Relaxed structures: WMoCo6

A uniaxial stress strained WMoCo6 along [11-20]. Positive strain is tensile. The atoms and the rest of the lattice relaxed, so that the only stress is the imposed one.

WMoCo6 (P-6m2), -1.5% uniaxial strain along [11-20], spin-polarized, relaxed in PBE (VASP):
{"group": "Amm2", "cell": {"a": 4.1, "b": 5.026, "c": 8.88}, "sites": [["Co", "2a", 0, 0, 0.4959], ["Co", "2b", 0.5, 0, 0.1717], ["Co", "4d", 0, 0.2441, 0.2527], ["Co", "4e", 0.5, 0.2428, 0.4135], ["Mo", "2b", 0.5, 0, 0.6658], ["W", "2a", 0, 0, 0.0009]]}

WMoCo6 (P-6m2), +1.5% uniaxial strain along [11-20], spin-polarized, relaxed in PBE (VASP):
{"group": "Amm2", "cell": {"a": 4.074, "b": 5.179, "c": 8.796}, "sites": [["Co", "2a", 0, 0, 0.5043], ["Co", "2b", 0.5, 0, 0.8282], ["Co", "4d", 0, 0.2433, 0.7485], ["Co", "4e", 0.5, 0.2419, 0.5853], ["Mo", "2b", 0.5, 0, 0.3325], ["W", "2a", 0, 0, 0.0009]]}

WMoCo6 (P-6m2), +3% uniaxial strain along [11-20], spin-polarized, relaxed in PBE (VASP):
{"group": "Amm2", "cell": {"a": 4.062, "b": 5.256, "c": 8.753}, "sites": [["Co", "2a", 0, 0, 0.5044], ["Co", "2b", 0.5, 0, 0.8281], ["Co", "4d", 0, 0.2428, 0.749], ["Co", "4e", 0.5, 0.2413, 0.5847], ["Mo", "2b", 0.5, 0, 0.3316], ["W", "2a", 0, 0, 0.0018]]}

WMoCo6 (P-6m2), +3% uniaxial strain along [11-20], other dimensions held, spin-polarized, relaxed in PBE (VASP):
{"group": "Amm2", "cell": {"a": 4.087, "b": 5.256, "c": 8.838}, "sites": [["Co", "2a", 0, 0, 0.5042], ["Co", "2b", 0.5, 0, 0.8283], ["Co", "4d", 0, 0.2433, 0.7488], ["Co", "4e", 0.5, 0.2419, 0.585], ["Mo", "2b", 0.5, 0, 0.332], ["W", "2a", 0, 0, 0.0013]]}
